Relaxed structures: CuAsS

Films of CuAsS with (001) faces were cut to different thicknesses. Each has the bulk's composition, and bare surfaces. The in-plane lattice was held at the bulk's, and all atoms relaxed.

The (001) surface of CuAsS (Pnma), 5.4 Å film, relaxed in r2SCAN:
12
Lattice="11.3415 0 0 0 3.7709 0 0 0 17.6728" pbc="T T F"
As 5.948 2.828 6.767
S 9.51 2.828 6.959
Cu 2.255 2.828 7.516
As 0.043 2.828 8.013
S 4.278 2.828 8.145
Cu 7.757 2.828 8.362
Cu 3.584 0.943 9.31
S 7.063 0.943 9.528
As 11.299 0.943 9.659
Cu 9.086 0.943 10.157
S 1.832 0.943 10.714
As 5.394 0.943 10.905

The (001) surface of CuAsS (Pnma), 8.0 Å film, relaxed in r2SCAN:
18
Lattice="11.3415 0 0 0 3.7709 0 0 0 20.3507" pbc="T T F"
As 5.932 2.828 6.707
S 9.395 2.828 6.944
Cu 2.115 2.828 7.41
S 4.152 2.828 8.012
As 11.262 2.828 7.998
Cu 7.645 2.828 8.363
Cu 3.554 0.943 9.186
As 11.101 0.943 9.641
S 7.462 0.943 9.719
S 1.791 0.943 10.632
As 5.43 0.943 10.71
Cu 9.225 0.943 11.165
Cu 1.974 2.828 11.988
S 9.823 2.828 12.339
As 5.591 2.828 12.353
Cu 7.786 2.828 12.941
S 3.724 2.828 13.406
As 0.261 2.828 13.643

The (001) surface of CuAsS (Pnma), 10.7 Å film, relaxed in r2SCAN:
24
Lattice="11.3415 0 0 0 3.7709 0 0 0 23.0286" pbc="T T F"
As 6.091 2.828 6.619
S 9.561 2.828 6.978
Cu 2.257 2.828 7.483
S 4.334 2.828 7.957
As 0.058 2.828 8.072
Cu 7.754 2.828 8.323
Cu 3.696 0.943 9.08
S 7.554 0.943 9.666
As 11.215 0.943 9.72
S 1.984 0.943 10.575
As 5.541 0.943 10.693
Cu 9.307 0.943 11.133
Cu 2.035 2.828 11.895
As 5.8 2.828 12.336
S 9.358 2.828 12.454
As 0.127 2.828 13.309
S 3.788 2.828 13.363
Cu 7.645 2.828 13.949
Cu 3.588 0.943 14.706
As 11.284 0.943 14.956
S 7.007 0.943 15.072
Cu 9.084 0.943 15.546
S 1.781 0.943 16.051
As 5.25 0.943 16.41
